Relaxed structures: NiAsSe

Films of NiAsSe with (001) faces were cut to different thicknesses. Each has the bulk's composition, and bare surfaces. The in-plane lattice was held at the bulk's, and all atoms relaxed.

The (001) surface of NiAsSe (P213), 5.9 Å film, relaxed in PBE (VASP):
12
Lattice="5.8788 0 0 0 5.8788 0 0 0 17.388" pbc="T T F"
Se 2.237 5.141 6.479
As 0.922 2.082 6.625
Ni 0.123 0.051 7.41
Ni 2.912 3.003 7.383
Se 5.199 3.673 7.684
As 3.688 0.748 7.801
As 2.191 3.687 9.587
Se 0.68 0.733 9.704
Ni 2.967 0.064 10.005
Ni 5.756 2.99 9.978
As 4.957 5.021 10.763
Se 3.641 2.201 10.909

The (001) surface of NiAsSe (P213), 8.8 Å film, relaxed in PBE (VASP):
18
Lattice="5.8788 0 0 0 5.8788 0 0 0 20.3274" pbc="T T F"
Se 2.149 4.903 6.527
As 0.849 1.87 6.577
Ni 2.862 2.769 7.415
Ni 0.043 5.717 7.393
As 3.636 0.541 7.798
Se 5.161 3.456 7.773
Se 0.724 0.718 9.496
As 2.199 3.677 9.507
Ni 2.94 5.865 10.148
Ni 0.001 2.953 10.179
Se 3.664 2.221 10.831
As 5.138 5.141 10.821
As 0.697 2.398 12.53
Se 2.222 5.362 12.555
Ni 5.801 0.17 12.913
Ni 2.982 3.102 12.935
As 3.788 1.069 13.751
Se 5.089 3.916 13.8

The (001) surface of NiAsSe (P213), 11.8 Å film, relaxed in PBE (VASP):
24
Lattice="5.8788 0 0 0 5.8788 0 0 0 23.2667" pbc="T T F"
As 0.835 2.007 6.531
Se 2.171 5.047 6.485
Ni 2.871 2.887 7.369
Ni 0.052 5.839 7.356
As 3.642 0.665 7.796
Se 5.178 3.584 7.757
Se 0.738 0.812 9.481
As 2.201 3.759 9.475
Ni 2.959 0.074 10.144
Ni 0.018 3.048 10.201
Se 3.66 2.311 10.884
As 5.166 5.241 10.864
As 0.712 2.302 12.403
Se 2.219 5.25 12.383
Ni 5.861 0.109 13.066
Ni 2.92 3.013 13.123
As 3.677 0.82 13.792
Se 5.141 3.751 13.786
Se 0.701 0.644 15.51
As 2.237 3.604 15.471
Ni 5.827 2.899 15.91
Ni 3.008 5.826 15.897
As 5.044 4.947 16.736
Se 3.708 2.107 16.782
